Relaxed structures: BaCO3

Biaxial strain was applied to BaCO3 in the (0001) plane. Positive strain is tensile. The atoms and the rest of the lattice relaxed, so that the only stress is the imposed one.

BaCO3 (R3m), relaxed in HSE06 (VASP):
{"group": "R3m", "cell": {"a": 5.336, "c": 9.289}, "sites": [["Ba", "3a", 0, 0, 0.006], ["C", "3a", 0, 0, 0.5587], ["O", "9b", 0.1941, 0.3883, 0.2281]]}

BaCO3 (R3m), relaxed in PBEsol (Quantum ESPRESSO):
{"group": "R3m", "cell": {"a": 5.311, "c": 9.053}, "sites": [["Ba", "3a", 0, 0, 0.0024], ["C", "3a", 0, 0, 0.5595], ["O", "9b", 0.1929, 0.3858, 0.2291]]}

BaCO3 (R3m), relaxed in r2SCAN (VASP):
{"group": "R3m", "cell": {"a": 5.366, "c": 8.979}, "sites": [["Ba", "3a", 0, 0, 0.0007], ["C", "3a", 0, 0, 0.5599], ["O", "9b", 0.1941, 0.3882, 0.2295]]}

BaCO3 (R3m), relaxed in rev-vdW-DF2 (VASP):
{"group": "R3m", "cell": {"a": 5.38, "c": 8.76}, "sites": [["Ba", "3a", 0, 0, 0.9975], ["C", "3a", 0, 0, 0.5604], ["O", "9b", 0.1938, 0.3875, 0.2304]]}

BaCO3 (R3m), relaxed in OFR2 (VASP):
{"group": "R3m", "cell": {"a": 5.332, "c": 8.812}, "sites": [["Ba", "3a", 0, 0, 0.9981], ["C", "3a", 0, 0, 0.5602], ["O", "9b", 0.1921, 0.3841, 0.2302]]}

BaCO3 (R3m), relaxed in r2SCAN+rVV10 (VASP) (doubtful: it relaxed to a cell whose proportions differ from the given one's by over 8%):
{"group": "R3m", "cell": {"a": 5.384, "c": 8.56}, "sites": [["Ba", "3a", 0, 0, 0.9939], ["C", "3a", 0, 0, 0.5612], ["O", "9b", 0.1946, 0.3891, 0.2313]]}

BaCO3 (R3m), relaxed in HSEsol (VASP):
{"group": "R3m", "cell": {"a": 5.292, "c": 9.024}, "sites": [["Ba", "3a", 0, 0, 0.0031], ["C", "3a", 0, 0, 0.5593], ["O", "9b", 0.1933, 0.3866, 0.2289]]}

BaCO3 (R3m), relaxed in WC (SIESTA):
{"group": "R3m", "cell": {"a": 5.31, "c": 9.038}, "sites": [["Ba", "3a", 0, 0, 0.0005], ["C", "3a", 0, 0, 0.5597], ["O", "9b", 0.1914, 0.3827, 0.2296]]}

BaCO3 (R3m), -1% biaxial strain in the (0001) plane, relaxed in HSE06 (VASP):
{"group": "R3m", "cell": {"a": 5.282, "c": 9.437}, "sites": [["Ba", "3a", 0, 0, 0.0068], ["C", "3a", 0, 0, 0.5586], ["O", "9b", 0.1928, 0.3856, 0.2279]]}

BaCO3 (R3m), -1% biaxial strain in the (0001) plane, relaxed in PBEsol (Quantum ESPRESSO):
{"group": "R3m", "cell": {"a": 5.259, "c": 9.218}, "sites": [["Ba", "3a", 0, 0, 0.0037], ["C", "3a", 0, 0, 0.5592], ["O", "9b", 0.1916, 0.3832, 0.2287]]}

BaCO3 (R3m), -1% biaxial strain in the (0001) plane, relaxed in r2SCAN (VASP):
{"group": "R3m", "cell": {"a": 5.314, "c": 9.146}, "sites": [["Ba", "3a", 0, 0, 0.0022], ["C", "3a", 0, 0, 0.5596], ["O", "9b", 0.1928, 0.3857, 0.2291]]}

BaCO3 (R3m), -1% biaxial strain in the (0001) plane, relaxed in rev-vdW-DF2 (VASP):
{"group": "R3m", "cell": {"a": 5.326, "c": 8.947}, "sites": [["Ba", "3a", 0, 0, 0.9995], ["C", "3a", 0, 0, 0.56], ["O", "9b", 0.1924, 0.3849, 0.2298]]}

BaCO3 (R3m), -1% biaxial strain in the (0001) plane, relaxed in OFR2 (VASP):
{"group": "R3m", "cell": {"a": 5.28, "c": 8.999}, "sites": [["Ba", "3a", 0, 0, 0.0001], ["C", "3a", 0, 0, 0.5598], ["O", "9b", 0.1907, 0.3815, 0.2297]]}

BaCO3 (R3m), -1% biaxial strain in the (0001) plane, relaxed in r2SCAN+rVV10 (VASP) (doubtful: it relaxed to a cell whose proportions differ from the given one's by over 8%):
{"group": "R3m", "cell": {"a": 5.329, "c": 8.776}, "sites": [["Ba", "3a", 0, 0, 0.9967], ["C", "3a", 0, 0, 0.5607], ["O", "9b", 0.1932, 0.3864, 0.2305]]}

BaCO3 (R3m), -1% biaxial strain in the (0001) plane, relaxed in HSEsol (VASP):
{"group": "R3m", "cell": {"a": 5.239, "c": 9.186}, "sites": [["Ba", "3a", 0, 0, 0.0043], ["C", "3a", 0, 0, 0.5591], ["O", "9b", 0.192, 0.384, 0.2285]]}

BaCO3 (R3m), -1% biaxial strain in the (0001) plane, relaxed in WC (SIESTA):
{"group": "R3m", "cell": {"a": 5.257, "c": 9.218}, "sites": [["Ba", "3a", 0, 0, 0.0022], ["C", "3a", 0, 0, 0.5594], ["O", "9b", 0.19, 0.3801, 0.2292]]}

BaCO3 (R3m), -0.5% biaxial strain in the (0001) plane, relaxed in HSE06 (VASP):
{"group": "R3m", "cell": {"a": 5.309, "c": 9.365}, "sites": [["Ba", "3a", 0, 0, 0.0065], ["C", "3a", 0, 0, 0.5586], ["O", "9b", 0.1935, 0.3869, 0.2279]]}

BaCO3 (R3m), -0.5% biaxial strain in the (0001) plane, relaxed in PBEsol (Quantum ESPRESSO):
{"group": "R3m", "cell": {"a": 5.285, "c": 9.136}, "sites": [["Ba", "3a", 0, 0, 0.0031], ["C", "3a", 0, 0, 0.5594], ["O", "9b", 0.1923, 0.3845, 0.2289]]}

BaCO3 (R3m), -0.5% biaxial strain in the (0001) plane, relaxed in r2SCAN (VASP):
{"group": "R3m", "cell": {"a": 5.341, "c": 9.054}, "sites": [["Ba", "3a", 0, 0, 0.0013], ["C", "3a", 0, 0, 0.5598], ["O", "9b", 0.1935, 0.387, 0.2293]]}

BaCO3 (R3m), -0.5% biaxial strain in the (0001) plane, relaxed in rev-vdW-DF2 (VASP):
{"group": "R3m", "cell": {"a": 5.353, "c": 8.854}, "sites": [["Ba", "3a", 0, 0, 0.9986], ["C", "3a", 0, 0, 0.5602], ["O", "9b", 0.1931, 0.3862, 0.2301]]}

BaCO3 (R3m), -0.5% biaxial strain in the (0001) plane, relaxed in OFR2 (VASP):
{"group": "R3m", "cell": {"a": 5.307, "c": 8.903}, "sites": [["Ba", "3a", 0, 0, 0.9991], ["C", "3a", 0, 0, 0.56], ["O", "9b", 0.1914, 0.3828, 0.23]]}

BaCO3 (R3m), -0.5% biaxial strain in the (0001) plane, relaxed in r2SCAN+rVV10 (VASP) (doubtful: it relaxed to a cell whose proportions differ from the given one's by over 8%):
{"group": "R3m", "cell": {"a": 5.356, "c": 8.67}, "sites": [["Ba", "3a", 0, 0, 0.9953], ["C", "3a", 0, 0, 0.561], ["O", "9b", 0.1939, 0.3878, 0.2309]]}

BaCO3 (R3m), -0.5% biaxial strain in the (0001) plane, relaxed in HSEsol (VASP):
{"group": "R3m", "cell": {"a": 5.265, "c": 9.104}, "sites": [["Ba", "3a", 0, 0, 0.0037], ["C", "3a", 0, 0, 0.5592], ["O", "9b", 0.1927, 0.3853, 0.2287]]}

BaCO3 (R3m), -0.5% biaxial strain in the (0001) plane, relaxed in WC (SIESTA):
{"group": "R3m", "cell": {"a": 5.284, "c": 9.129}, "sites": [["Ba", "3a", 0, 0, 0.0014], ["C", "3a", 0, 0, 0.5595], ["O", "9b", 0.1907, 0.3814, 0.2294]]}

BaCO3 (R3m), +0.5% biaxial strain in the (0001) plane, relaxed in HSE06 (VASP):
{"group": "R3m", "cell": {"a": 5.362, "c": 9.223}, "sites": [["Ba", "3a", 0, 0, 0.0058], ["C", "3a", 0, 0, 0.5588], ["O", "9b", 0.1948, 0.3896, 0.2281]]}

BaCO3 (R3m), +0.5% biaxial strain in the (0001) plane, relaxed in PBEsol (Quantum ESPRESSO):
{"group": "R3m", "cell": {"a": 5.338, "c": 8.968}, "sites": [["Ba", "3a", 0, 0, 0.0017], ["C", "3a", 0, 0, 0.5596], ["O", "9b", 0.1936, 0.3872, 0.2292]]}

BaCO3 (R3m), +0.5% biaxial strain in the (0001) plane, relaxed in r2SCAN (VASP):
{"group": "R3m", "cell": {"a": 5.394, "c": 8.874}, "sites": [["Ba", "3a", 0, 0, 0.9995], ["C", "3a", 0, 0, 0.5601], ["O", "9b", 0.1948, 0.3897, 0.2298]]}

BaCO3 (R3m), +0.5% biaxial strain in the (0001) plane, relaxed in rev-vdW-DF2 (VASP):
{"group": "R3m", "cell": {"a": 5.407, "c": 8.666}, "sites": [["Ba", "3a", 0, 0, 0.9964], ["C", "3a", 0, 0, 0.5606], ["O", "9b", 0.1944, 0.3888, 0.2307]]}

BaCO3 (R3m), +0.5% biaxial strain in the (0001) plane, relaxed in OFR2 (VASP):
{"group": "R3m", "cell": {"a": 5.36, "c": 8.709}, "sites": [["Ba", "3a", 0, 0, 0.9969], ["C", "3a", 0, 0, 0.5604], ["O", "9b", 0.1928, 0.3855, 0.2306]]}

BaCO3 (R3m), +0.5% biaxial strain in the (0001) plane, relaxed in r2SCAN+rVV10 (VASP) (doubtful: it relaxed to a cell whose proportions differ from the given one's by over 8%):
{"group": "R3m", "cell": {"a": 5.41, "c": 8.462}, "sites": [["Ba", "3a", 0, 0, 0.9924], ["C", "3a", 0, 0, 0.5615], ["O", "9b", 0.1952, 0.3904, 0.2317]]}

BaCO3 (R3m), +0.5% biaxial strain in the (0001) plane, relaxed in HSEsol (VASP):
{"group": "R3m", "cell": {"a": 5.318, "c": 8.942}, "sites": [["Ba", "3a", 0, 0, 0.0024], ["C", "3a", 0, 0, 0.5594], ["O", "9b", 0.194, 0.388, 0.229]]}

BaCO3 (R3m), +0.5% biaxial strain in the (0001) plane, relaxed in WC (SIESTA):
{"group": "R3m", "cell": {"a": 5.337, "c": 8.939}, "sites": [["Ba", "3a", 0, 0, 0.9995], ["C", "3a", 0, 0, 0.5599], ["O", "9b", 0.192, 0.3841, 0.2299]]}

BaCO3 (R3m), +1% biaxial strain in the (0001) plane, relaxed in HSE06 (VASP):
{"group": "R3m", "cell": {"a": 5.389, "c": 9.152}, "sites": [["Ba", "3a", 0, 0, 0.0055], ["C", "3a", 0, 0, 0.5588], ["O", "9b", 0.1954, 0.3908, 0.2282]]}

BaCO3 (R3m), +1% biaxial strain in the (0001) plane, relaxed in PBEsol (Quantum ESPRESSO):
{"group": "R3m", "cell": {"a": 5.365, "c": 8.884}, "sites": [["Ba", "3a", 0, 0, 0.001], ["C", "3a", 0, 0, 0.5597], ["O", "9b", 0.1942, 0.3885, 0.2294]]}

BaCO3 (R3m), +1% biaxial strain in the (0001) plane, relaxed in r2SCAN (VASP):
{"group": "R3m", "cell": {"a": 5.421, "c": 8.783}, "sites": [["Ba", "3a", 0, 0, 0.9986], ["C", "3a", 0, 0, 0.5603], ["O", "9b", 0.1955, 0.391, 0.23]]}

BaCO3 (R3m), +1% biaxial strain in the (0001) plane, relaxed in rev-vdW-DF2 (VASP):
{"group": "R3m", "cell": {"a": 5.434, "c": 8.571}, "sites": [["Ba", "3a", 0, 0, 0.9952], ["C", "3a", 0, 0, 0.5608], ["O", "9b", 0.1951, 0.3901, 0.231]]}

BaCO3 (R3m), +1% biaxial strain in the (0001) plane, relaxed in OFR2 (VASP):
{"group": "R3m", "cell": {"a": 5.387, "c": 8.61}, "sites": [["Ba", "3a", 0, 0, 0.9957], ["C", "3a", 0, 0, 0.5607], ["O", "9b", 0.1934, 0.3868, 0.2309]]}

BaCO3 (R3m), +1% biaxial strain in the (0001) plane, relaxed in r2SCAN+rVV10 (VASP) (doubtful: it relaxed to a cell whose proportions differ from the given one's by over 8%):
{"group": "R3m", "cell": {"a": 5.437, "c": 8.36}, "sites": [["Ba", "3a", 0, 0, 0.9908], ["C", "3a", 0, 0, 0.5617], ["O", "9b", 0.1959, 0.3917, 0.2321]]}

BaCO3 (R3m), +1% biaxial strain in the (0001) plane, relaxed in HSEsol (VASP):
{"group": "R3m", "cell": {"a": 5.345, "c": 8.857}, "sites": [["Ba", "3a", 0, 0, 0.0018], ["C", "3a", 0, 0, 0.5595], ["O", "9b", 0.1946, 0.3893, 0.2292]]}

BaCO3 (R3m), +1% biaxial strain in the (0001) plane, relaxed in WC (SIESTA):
{"group": "R3m", "cell": {"a": 5.363, "c": 8.845}, "sites": [["Ba", "3a", 0, 0, 0.9985], ["C", "3a", 0, 0, 0.56], ["O", "9b", 0.1927, 0.3854, 0.2301]]}

BaCO3 (R3m), +1% biaxial strain in the (0001) plane, other dimensions held, relaxed in HSE06 (VASP):
{"group": "R3m", "cell": {"a": 5.389, "c": 9.291}, "sites": [["Ba", "3a", 0, 0, 0.0072], ["C", "3a", 0, 0, 0.5585], ["O", "9b", 0.1954, 0.3908, 0.2278]]}

BaCO3 (R3m), +1% biaxial strain in the (0001) plane, other dimensions held, relaxed in PBEsol (Quantum ESPRESSO):
{"group": "R3m", "cell": {"a": 5.365, "c": 9.052}, "sites": [["Ba", "3a", 0, 0, 0.0033], ["C", "3a", 0, 0, 0.5593], ["O", "9b", 0.1942, 0.3884, 0.2288]]}

BaCO3 (R3m), +1% biaxial strain in the (0001) plane, other dimensions held, relaxed in r2SCAN (VASP):
{"group": "R3m", "cell": {"a": 5.421, "c": 8.963}, "sites": [["Ba", "3a", 0, 0, 0.0015], ["C", "3a", 0, 0, 0.5597], ["O", "9b", 0.1954, 0.3909, 0.2293]]}

BaCO3 (R3m), +1% biaxial strain in the (0001) plane, other dimensions held, relaxed in rev-vdW-DF2 (VASP):
{"group": "R3m", "cell": {"a": 5.434, "c": 8.759}, "sites": [["Ba", "3a", 0, 0, 0.9985], ["C", "3a", 0, 0, 0.5602], ["O", "9b", 0.195, 0.39, 0.2301]]}

BaCO3 (R3m), +1% biaxial strain in the (0001) plane, other dimensions held, relaxed in OFR2 (VASP):
{"group": "R3m", "cell": {"a": 5.387, "c": 8.804}, "sites": [["Ba", "3a", 0, 0, 0.9989], ["C", "3a", 0, 0, 0.56], ["O", "9b", 0.1934, 0.3867, 0.23]]}

BaCO3 (R3m), +1% biaxial strain in the (0001) plane, other dimensions held, relaxed in r2SCAN+rVV10 (VASP) (doubtful: it relaxed to a cell whose proportions differ from the given one's by over 8%):
{"group": "R3m", "cell": {"a": 5.437, "c": 8.566}, "sites": [["Ba", "3a", 0, 0, 0.9948], ["C", "3a", 0, 0, 0.561], ["O", "9b", 0.1958, 0.3916, 0.231]]}

BaCO3 (R3m), +1% biaxial strain in the (0001) plane, other dimensions held, relaxed in HSEsol (VASP):
{"group": "R3m", "cell": {"a": 5.345, "c": 9.022}, "sites": [["Ba", "3a", 0, 0, 0.0041], ["C", "3a", 0, 0, 0.5591], ["O", "9b", 0.1946, 0.3892, 0.2286]]}

BaCO3 (R3m), +1% biaxial strain in the (0001) plane, other dimensions held, relaxed in WC (SIESTA):
{"group": "R3m", "cell": {"a": 5.363, "c": 9.033}, "sites": [["Ba", "3a", 0, 0, 0.0012], ["C", "3a", 0, 0, 0.5595], ["O", "9b", 0.1926, 0.3853, 0.2294]]}
